Crystal record: Nd2FeO4 (I4/mmm)

This crystal was built from Nd2NiO4 (I4/mmm) by replacing Ni by Fe.

The DFT code relaxed the cell in PBE, with the DFT code's soft PAW datasets, plane waves to 420 eV, Gaussian smearing of 0.1 eV. A copy was also relaxed with the machine-learned potential CHGNet 0.3.0.

Computing times, on virtual CPUs of a shared Intel Xeon (Granite Rapids) server
Method | k-points | One run
PBE | 10×10×10 | 1.8 min on 4 CPUs
r2SCAN | 10×10×10 | 2.3 min on 2 CPUs
HSEsol | 6×6×6 | 2.1 min on 6 CPUs
CHGNet 0.3.0 | n/a | under 1 s on 1 CPU
One run is the wall time to compute the 7-atom cell from scratch, at fixed geometry with those k-points, plus any analysis of its bands, orbitals and charges, which differs between methods.

A machine-learned potential finds that this structure, once disturbed, distorts and gains at least 80 meV per atom. PBE: Without U the 4f levels lie too near the Fermi level. Bulk Nd2FeO4 was computed with parallel spins. At its relaxed geometry under PBE, the lower of two antiparallel starts ends within 15 meV per magnetic atom, so the true order is left open.

The crystal is tetragonal (I4/mmm). Its primitive cell in extended XYZ format, in Å:
7
Lattice="-3.7675 0 0 0 3.7675 0 1.8837 -1.8837 -6.3929" pbc="T T T"
O 0 1.884 0
O -1.884 0 0
O 0 0 -2.291
O -1.884 1.884 -4.102
Fe 0 0 0
Nd 0 0 -4.585
Nd -1.884 1.884 -1.807

Property | PBE | CHGNet 0.3.0
Formation energy (eV/atom) | −2.587 | n/a
Spin moment per atom (μB) | 1.36 | n/a
Volume per atom (Å³) | 12.96 | 13.74

It has no band gap in PBE, and the states at the Fermi level are mainly Nd f and Fe d.

At 0 K, CHGNet 0.3.0 finds it unstable, with imaginary vibration at the zone centre (down to 88i cm⁻¹).